Crystal record: La3Ru2Al3 (C2/m)

This crystal was built from La3Ru2Sn3 (C2/m) by replacing Sn by Ge, then replacing Ge by Al.

Method
The geometry is from r2SCAN (our DFT code, 500 eV cutoff) under symmetry constraints. Single-point runs followed with the hybrid HSE06 (our DFT code). Values from PBEsol (our DFT code) and the machine-learned potential PET-OMat-S follow a separate relaxation.

Computing times, on virtual CPUs of a shared AMD EPYC server
Method | k-points | One run
r2SCAN (our DFT code) | 9×9×7 | 2.9 min on 1 CPU
r2SCAN (VASP) | 9×9×7 | not given
PBEsol (our DFT code) | 9×9×7 | 1.8 min on 1 CPU
r2SCAN+D3(BJ) (our DFT code) | 9×9×7 | 93 s on 1 CPU
HSE06 (our DFT code) | 7×7×6 | 43 s on 8 CPUs
HSE03 (our DFT code) | 7×7×6 | 42 s on 8 CPUs
PET-OMat-S | n/a | under 1 s on 1 CPU
PBEsol+DMFT (w2dynamics) | 8×8×8 | not given
One run is the wall time to compute the 8-atom cell from scratch, at fixed geometry with those k-points, plus any analysis of its bands, orbitals and charges, which differs between methods. DMFT's k-points and times are for primitive cells, which can have fewer atoms, and one run covers its bands and all the iterations of its loop.

HSE06 tends to make a metal's bands too wide and its moments too large, so a GGA is often nearer to measurement. The density of states is a broadened average over interpolated bands, and can be 20% or more from the value at the Fermi level itself.

Structure
data_La3Ru2Al3
_symmetry_space_group_name_H-M 'C2/m'
_symmetry_Int_Tables_number 12
_cell_length_a 16.105
_cell_length_b 4.69
_cell_length_c 5.103
_cell_angle_alpha 90
_cell_angle_beta 97.82
_cell_angle_gamma 90
loop_
_atom_site_label
_atom_site_fract_x
_atom_site_fract_y
_atom_site_fract_z
Ru1 0.205 0 0.0936
Al1 0 0.5 0.5
Al2 0.6445 0 0.0364
La1 0 0 0
La2 0.1638 0 0.5598

Stability
At 0 K, PBEsol finds no imaginary vibration at the zone centre, though PET-OMat-S finds a vibration that is very soft or unstable.

Properties
Property | r2SCAN | HSE06 | PBEsol | PET-OMat-S
Formation energy (eV/atom) | −0.478 | n/a | −0.400 | −0.419
Volume per atom (Å³) | 23.87 | n/a | 22.95 | 23.95
Bulk modulus (GPa) | n/a | n/a | 72 | 60
Density of states at E_F (states/eV per atom) | 0.54 | 0.45 | 0.60 | n/a
Shear modulus (GPa) | n/a | n/a | 32 | 28
Debye temperature from elasticity (K) | n/a | n/a | 263 | 246
Highest phonon at Γ (cm⁻¹) | n/a | n/a | 338 | 329

It has no band gap in r2SCAN. It has none in HSE06 or HSE03 either. Dynamical mean-field theory (PBEsol+DMFT in w2dynamics; U = 4.7 eV and J = 0.62 eV on Ru d; no 4f states) describes the paramagnet at 600 K. Such results depend on U and J. The paramagnet is a Fermi liquid. It has a mass enhancement of 1.1 and no large unscreened d moment.